Relaxed structures: ScAg2GaS4

One point defect at a time was put into ScAg2GaS4: Sc vacancy; Ag vacancy (site 1 of 2); Ag interstitial. The perfect cell has 32 atoms. Its lattice was held, and the atoms relaxed.

ScAg2GaS4 (I-4), relaxed in PBEsol:
{"group": "I-4", "cell": {"a": 5.624, "c": 11.167}, "sites": [["Ag", "2a", 0, 0, 0], ["Ag", "2d", 0, 0.5, 0.75], ["Ga", "2c", 0, 0.5, 0.25], ["S", "8g", 0.2279, 0.2631, 0.3695], ["Sc", "2b", 0, 0, 0.5]]}

A neutral Sc vacancy in ScAg2GaS4 (I-4), 32-atom cell, relaxed in PBEsol:
{"group": "I-4", "cell": {"a": 7.954, "c": 22.335}, "sites": [["Ag", "4e", 0, 0, 0.249], ["Ag", "4f", 0, 0.5, 0.0119], ["Ag", "8g", 0.2425, 0.2526, 0.1226], ["Ga", "8g", 0.2378, 0.2428, 0.3794], ["S", "8g", 0.008, 0.2286, 0.4384], ["S", "8g", 0.013, 0.7466, 0.6838], ["S", "8g", 0.0205, 0.2524, 0.9368], ["S", "8g", 0.0239, 0.7451, 0.1831], ["Sc", "2a", 0, 0, 0], ["Sc", "2c", 0, 0.5, 0.25], ["Sc", "2d", 0, 0.5, 0.75]]}

A neutral Ag vacancy (site 1 of 2) in ScAg2GaS4 (I-4), 32-atom cell, relaxed in PBEsol:
{"group": "I-4", "cell": {"a": 7.954, "c": 22.335}, "sites": [["Ag", "2a", 0, 0, 0], ["Ag", "2c", 0, 0.5, 0.25], ["Ag", "2d", 0, 0.5, 0.75], ["Ag", "8g", 0.2386, 0.2498, 0.3791], ["Ga", "8g", 0.2466, 0.7488, 0.3769], ["S", "8g", 0.0136, 0.7448, 0.9346], ["S", "8g", 0.0156, 0.2452, 0.184], ["S", "8g", 0.0167, 0.2464, 0.6839], ["S", "8g", 0.0241, 0.7569, 0.4388], ["Sc", "4e", 0, 0, 0.2504], ["Sc", "4f", 0, 0.5, 0.0028]]}

A neutral Ag interstitial in ScAg2GaS4 (I-4), 32-atom cell, relaxed in PBEsol:
33
Lattice="-5.6244 5.6244 0 5.6244 5.6244 0 0 -5.6244 -11.1674" pbc="T T T"
Sc -2.698 -2.781 -11.157
Ag -0.652 -0.131 -10.743
S 4.404 1.512 -9.754
S 1.221 -1.378 -9.71
S 1.394 4.101 -9.67
S -1.592 1.797 -9.539
Ag 2.879 0.023 -8.494
Ga 0.083 -2.841 -8.383
Ag -2.66 -0.137 -8.295
Ga -0.002 2.931 -8.259
S -4.221 1.456 -7.101
S 1.288 1.458 -7.14
S -1.212 -1.608 -6.966
S -1.305 4.26 -6.983
Sc 0.048 0.009 -5.632
Ag 2.716 2.746 -5.605
Ag -2.872 2.857 -5.576
Sc 0.025 5.746 -5.586
S -1.379 1.372 -4.235
S 1.478 4.386 -4.22
S -4.097 4.432 -4.119
S -1.479 6.982 -4.118
Ga 2.93 5.631 -2.957
Ag 0.357 8.195 -3.016
Ag 0.14 2.795 -2.814
Ga -2.753 5.674 -2.762
S 4.139 4.179 -1.616
S -1.446 4.286 -1.524
S 1.544 1.306 -1.404
S 1.756 6.843 -1.373
Ag -0.023 8.158 -0.246
Sc 2.679 3.003 -0.064
Ag -0.042 11.134 -0.069
